Relaxed structures: Hf2ZrTiSi4

Biaxial strain was applied to Hf2ZrTiSi4 in the (001) plane. Positive strain is tensile. Indices refer to the conventional cell of the ordered crystal (Pm). The atoms and the rest of the lattice relaxed, so that the only stress is the imposed one.

Hf2ZrTiSi4 (Pm), relaxed in r2SCAN (VASP):
{"group": "Pm", "cell": {"a": 5.199, "b": 3.741, "c": 6.824, "beta": 90.3}, "sites": [["Hf", "1a", 0.8752, 0, 0.8249], ["Hf", "1b", 0.127, 0.5, 0.1752], ["Si", "1a", 0.138, 0, 0.4528], ["Si", "1a", 0.3659, 0, 0.9622], ["Si", "1b", 0.64, 0.5, 0.0532], ["Si", "1b", 0.855, 0.5, 0.5336], ["Ti", "1a", 0.6253, 0, 0.3232], ["Zr", "1b", 0.3735, 0.5, 0.675]]}

Hf2ZrTiSi4 (Pm), +1.5% biaxial strain in the (001) plane, relaxed in r2SCAN (VASP):
{"group": "Pm", "cell": {"a": 5.277, "b": 3.796, "c": 6.744, "beta": 90.32}, "sites": [["Hf", "1a", 0.8746, 0, 0.8264], ["Hf", "1b", 0.1272, 0.5, 0.1734], ["Si", "1a", 0.1366, 0, 0.4527], ["Si", "1a", 0.3669, 0, 0.9619], ["Si", "1b", 0.6393, 0.5, 0.0537], ["Si", "1b", 0.8559, 0.5, 0.5342], ["Ti", "1a", 0.6261, 0, 0.3246], ["Zr", "1b", 0.3734, 0.5, 0.6731]]}

Hf2ZrTiSi4 (Pm), +1.5% biaxial strain in the (001) plane, relaxed in PBEsol (VASP):
{"group": "Pm", "cell": {"a": 5.252, "b": 3.784, "c": 6.694, "beta": 90.41}, "sites": [["Hf", "1a", 0.8738, 0, 0.8263], ["Hf", "1b", 0.1281, 0.5, 0.1731], ["Si", "1a", 0.1384, 0, 0.4527], ["Si", "1a", 0.3659, 0, 0.9615], ["Si", "1b", 0.6404, 0.5, 0.0544], ["Si", "1b", 0.8543, 0.5, 0.5338], ["Ti", "1a", 0.626, 0, 0.3249], ["Zr", "1b", 0.3729, 0.5, 0.6733]]}

Hf2ZrTiSi4 (Pm), +3% biaxial strain in the (001) plane, relaxed in r2SCAN (VASP):
{"group": "Pm", "cell": {"a": 5.355, "b": 3.852, "c": 6.667, "beta": 90.34}, "sites": [["Hf", "1a", 0.8737, 0, 0.8278], ["Hf", "1b", 0.1276, 0.5, 0.1716], ["Si", "1a", 0.1354, 0, 0.4526], ["Si", "1a", 0.3677, 0, 0.9618], ["Si", "1b", 0.6388, 0.5, 0.0541], ["Si", "1b", 0.8566, 0.5, 0.5347], ["Ti", "1a", 0.627, 0, 0.3259], ["Zr", "1b", 0.3732, 0.5, 0.6713]]}

Hf2ZrTiSi4 (Pm), +3% biaxial strain in the (001) plane, relaxed in PBEsol (VASP):
{"group": "Pm", "cell": {"a": 5.329, "b": 3.84, "c": 6.615, "beta": 90.43}, "sites": [["Hf", "1a", 0.873, 0, 0.8279], ["Hf", "1b", 0.1284, 0.5, 0.1712], ["Si", "1a", 0.1373, 0, 0.4526], ["Si", "1a", 0.3668, 0, 0.9613], ["Si", "1b", 0.6399, 0.5, 0.0549], ["Si", "1b", 0.855, 0.5, 0.5344], ["Ti", "1a", 0.6269, 0, 0.3263], ["Zr", "1b", 0.3728, 0.5, 0.6714]]}

Hf2ZrTiSi4 (Pm), +4.5% biaxial strain in the (001) plane, relaxed in r2SCAN (VASP):
{"group": "Pm", "cell": {"a": 5.433, "b": 3.908, "c": 6.592, "beta": 90.35}, "sites": [["Hf", "1a", 0.8727, 0, 0.8292], ["Hf", "1b", 0.1279, 0.5, 0.1699], ["Si", "1a", 0.1343, 0, 0.4526], ["Si", "1a", 0.3685, 0, 0.9618], ["Si", "1b", 0.6385, 0.5, 0.0545], ["Si", "1b", 0.8571, 0.5, 0.5352], ["Ti", "1a", 0.628, 0, 0.3272], ["Zr", "1b", 0.3729, 0.5, 0.6696]]}

Hf2ZrTiSi4 (Pm), +4.5% biaxial strain in the (001) plane, relaxed in PBEsol (VASP):
{"group": "Pm", "cell": {"a": 5.407, "b": 3.895, "c": 6.536, "beta": 90.44}, "sites": [["Hf", "1a", 0.8721, 0, 0.8295], ["Hf", "1b", 0.1286, 0.5, 0.1692], ["Si", "1a", 0.1363, 0, 0.4524], ["Si", "1a", 0.3675, 0, 0.9611], ["Si", "1b", 0.6395, 0.5, 0.0555], ["Si", "1b", 0.8556, 0.5, 0.5349], ["Ti", "1a", 0.6278, 0, 0.328], ["Zr", "1b", 0.3726, 0.5, 0.6694]]}

Hf2ZrTiSi4 (Pm), +4.5% biaxial strain in the (001) plane, other dimensions held, relaxed in r2SCAN (VASP):
{"group": "Pm", "cell": {"a": 5.433, "b": 3.908, "c": 6.824, "beta": 90.32}, "sites": [["Hf", "1a", 0.8735, 0, 0.8269], ["Hf", "1b", 0.1278, 0.5, 0.173], ["Si", "1a", 0.1366, 0, 0.4527], ["Si", "1a", 0.3662, 0, 0.9618], ["Si", "1b", 0.6398, 0.5, 0.0532], ["Si", "1b", 0.8558, 0.5, 0.5353], ["Ti", "1a", 0.628, 0, 0.3242], ["Zr", "1b", 0.3723, 0.5, 0.6728]]}

Hf2ZrTiSi4 (Pm), +4.5% biaxial strain in the (001) plane, other dimensions held, relaxed in PBEsol (VASP):
{"group": "Pm", "cell": {"a": 5.407, "b": 3.895, "c": 6.778, "beta": 90.41}, "sites": [["Hf", "1a", 0.8727, 0, 0.8268], ["Hf", "1b", 0.1287, 0.5, 0.1727], ["Si", "1a", 0.1387, 0, 0.4528], ["Si", "1a", 0.3651, 0, 0.9614], ["Si", "1b", 0.641, 0.5, 0.0538], ["Si", "1b", 0.8541, 0.5, 0.5349], ["Ti", "1a", 0.628, 0, 0.3245], ["Zr", "1b", 0.3718, 0.5, 0.6731]]}
